Relaxed structures: In5PAs3Sb

One point defect at a time was put into In5PAs3Sb: Sb-on-As antisite (site 1 of 3); As vacancy (site 2 of 3); In vacancy (site 4 of 5). The perfect cell has 30 atoms. Its lattice was held, and the atoms relaxed.

In5PAs3Sb (Cm), relaxed in PBEsol (GPAW):
{"group": "Cm", "cell": {"a": 14.337, "b": 4.33, "c": 10.597, "beta": 119.56}, "sites": [["As", "2a", 0.0961, 0.5, 0.3935], ["As", "2a", 0.2045, 0, 0.8051], ["As", "2a", 0.2953, 0.5, 0.1894], ["In", "2a", 0.112, 0.5, 0.6515], ["In", "2a", 0.1921, 0, 0.0456], ["In", "2a", 0.2918, 0.5, 0.4341], ["In", "2a", 0.407, 0, 0.872], ["In", "2a", 0.4969, 0.5, 0.2457], ["P", "2a", 0.0012, 0, 0.0074], ["Sb", "2a", 0.4031, 0, 0.6057]]}

A neutral Sb-on-As antisite (site 1 of 3) in In5PAs3Sb (Cm), 30-atom cell, relaxed in r2SCAN (VASP):
30
Lattice="-7.2133 -6.5361 0.0054 -7.2133 6.5361 0.0054 5.2531 0 -9.2815" pbc="T T T"
P -2.008 -2.168 -9.211
P 5.205 -0.011 -9.216
P -1.952 2.179 -9.231
In 0.544 -2.081 -8.918
In -6.669 -0.098 -8.913
In 0.594 2.179 -8.867
As -5.905 -2.202 -7.517
As 1.308 0.024 -7.522
Sb -5.911 2.179 -7.498
In -3.295 -2.179 -6.991
In 3.918 0.001 -6.996
In -3.162 2.179 -6.98
As -2.693 -4.357 -5.604
As -2.603 -0.016 -5.627
As -2.603 4.374 -5.627
In -7.218 -2.154 -5.233
In -0.005 -0.025 -5.239
In -7.329 2.179 -5.108
Sb -6.574 -4.357 -3.667
Sb -6.528 -0.009 -3.617
Sb -6.528 4.366 -3.617
In -3.748 0.021 -3.251
In -3.748 4.337 -3.251
In -3.821 -4.357 -3.221
As -3.249 -2.164 -1.845
As -10.462 -0.015 -1.839
As -3.22 2.179 -1.812
In -7.876 -4.357 -1.184
In -7.91 -0.002 -1.175
In -7.91 4.359 -1.175

A neutral Sb-on-As antisite (site 1 of 3) in In5PAs3Sb (Cm), 30-atom cell, relaxed in PBEsol (GPAW):
30
Lattice="-7.1683 -6.4953 0.006 -7.1683 6.4953 0.006 5.221 0 -9.2221" pbc="T T T"
P -1.995 -2.155 -9.154
P 5.173 -0.01 -9.16
P -1.941 2.165 -9.175
In 0.535 -2.068 -8.863
In -6.633 -0.097 -8.857
In 0.583 2.165 -8.81
As -5.864 -2.187 -7.466
As 1.305 0.022 -7.472
Sb -5.867 2.165 -7.453
In 3.898 0 -6.955
In -3.27 -2.165 -6.949
In -3.138 2.165 -6.937
As -2.675 -4.33 -5.567
As -2.585 -0.017 -5.589
As -2.585 4.347 -5.589
In -7.171 -2.139 -5.203
In -0.003 -0.026 -5.209
In -7.28 2.165 -5.087
Sb -6.532 -4.33 -3.637
Sb -6.485 -0.007 -3.586
Sb -6.485 4.337 -3.586
In -3.797 -4.33 -3.2
In -3.724 0.022 -3.229
In -3.724 4.308 -3.229
As -3.232 -2.151 -1.831
As -10.4 -0.014 -1.825
As -3.202 2.165 -1.795
In -7.827 -4.33 -1.172
In -7.863 -0.001 -1.165
In -7.863 4.331 -1.165

A neutral As vacancy (site 2 of 3) in In5PAs3Sb (Cm), 30-atom cell, spin-polarized, relaxed in r2SCAN (VASP):
29
Lattice="-7.2133 -6.5361 0.0054 -7.2133 6.5361 0.0054 5.2531 0 -9.2815" pbc="T T T"
P -1.906 -2.167 -9.227
P 5.186 0 -9.19
P -1.906 2.167 -9.227
In 0.648 -2.128 -8.807
In -6.639 0 -8.841
In 0.648 2.128 -8.807
As -5.843 -2.153 -7.493
As -5.843 2.153 -7.493
As 1.109 0 -7.289
In -3.202 -2.148 -7.009
In 3.807 0 -6.975
In -3.202 2.148 -7.009
As -2.606 -4.353 -5.612
As -2.606 4.353 -5.612
In -7.19 -2.177 -5.201
In -0.895 0 -5.227
In -7.19 2.177 -5.201
Sb -6.638 -4.494 -3.745
Sb -6.305 0 -3.698
Sb -6.638 4.494 -3.745
In -3.444 0 -3.332
In -3.827 -4.399 -3.246
In -3.827 4.399 -3.246
As -3.242 -2.209 -1.81
As -10.402 0 -1.803
As -3.242 2.209 -1.81
In -7.87 -4.337 -1.21
In -7.78 0 -1.25
In -7.87 4.337 -1.21

A neutral As vacancy (site 2 of 3) in In5PAs3Sb (Cm), 30-atom cell, spin-polarized, relaxed in PBEsol (GPAW):
29
Lattice="-7.1683 -6.4953 0.006 -7.1683 6.4953 0.006 5.221 0 -9.2221" pbc="T T T"
P -1.883 -2.157 -9.162
P -1.883 2.157 -9.162
P 5.145 0 -9.137
In -6.605 0 -8.775
In 0.656 -2.113 -8.743
In 0.656 2.113 -8.743
As -5.786 -2.134 -7.439
As -5.786 2.134 -7.439
As 1.093 0 -7.214
In -3.152 -2.093 -6.934
In 3.786 0 -6.929
In -3.152 2.093 -6.934
As -2.583 -4.321 -5.577
As -2.583 4.321 -5.577
In -7.137 -2.175 -5.162
In -0.966 0 -5.241
In -7.137 2.175 -5.162
Sb -6.612 -4.501 -3.738
Sb -6.269 0 -3.675
Sb -6.612 4.501 -3.738
In -3.438 0 -3.319
In -3.811 -4.385 -3.234
In -3.811 4.385 -3.234
As -3.23 -2.198 -1.811
As -10.333 0 -1.78
As -3.23 2.198 -1.811
In -7.821 -4.307 -1.209
In -7.718 0 -1.233
In -7.821 4.307 -1.209

A neutral In vacancy (site 4 of 5) in In5PAs3Sb (Cm), 30-atom cell, relaxed in r2SCAN (VASP):
29
Lattice="-7.2133 -6.5361 0.0054 -7.2133 6.5361 0.0054 5.2531 0 -9.2815" pbc="T T T"
P -2.049 -2.23 -9.246
P 5.204 0 -9.223
P -2.049 2.23 -9.246
In 0.519 -2.223 -8.896
In -6.607 0 -8.869
In 0.519 2.223 -8.896
As 1.241 0 -7.555
As -5.883 -2.172 -7.496
As -5.883 2.172 -7.496
In -3.24 -2.112 -6.963
In 3.892 0 -6.979
In -3.24 2.112 -6.963
As -2.574 -4.378 -5.593
As -2.574 4.378 -5.593
As -2.846 0 -5.428
In -0.227 0 -5.352
In -7.134 -2.077 -5.156
In -7.134 2.077 -5.156
Sb -6.563 -4.417 -3.657
Sb -6.563 4.417 -3.657
Sb -5.708 0 -3.426
In -3.767 -4.338 -3.206
In -3.767 4.338 -3.206
As -3.48 -2.023 -1.944
As -3.48 2.023 -1.944
As -10.35 0 -1.829
In -7.716 0 -1.274
In -8.066 -4.426 -1.238
In -8.066 4.426 -1.238

A neutral In vacancy (site 4 of 5) in In5PAs3Sb (Cm), 30-atom cell, relaxed in PBEsol (GPAW):
29
Lattice="-7.1683 -6.4953 0.006 -7.1683 6.4953 0.006 5.221 0 -9.2221" pbc="T T T"
P -2.05 -2.213 -9.195
P 5.172 0 -9.163
P -2.05 2.213 -9.195
In 0.5 -2.209 -8.839
In -6.56 0 -8.82
In 0.5 2.209 -8.839
As 1.215 0 -7.5
As -5.844 -2.158 -7.448
As -5.844 2.158 -7.448
In -3.22 -2.096 -6.914
In 3.857 0 -6.935
In -3.22 2.096 -6.914
As -2.553 -4.351 -5.557
As -2.553 4.351 -5.557
As -2.864 0 -5.353
In -0.241 0 -5.299
In -7.078 -2.032 -5.106
In -7.078 2.032 -5.106
Sb -6.528 -4.379 -3.633
Sb -6.528 4.379 -3.633
Sb -5.525 0 -3.384
In -3.75 -4.303 -3.186
In -3.75 4.303 -3.186
As -3.481 -1.976 -1.947
As -3.481 1.976 -1.947
As -10.272 0 -1.827
In -7.635 0 -1.306
In -8.021 -4.403 -1.233
In -8.021 4.403 -1.233
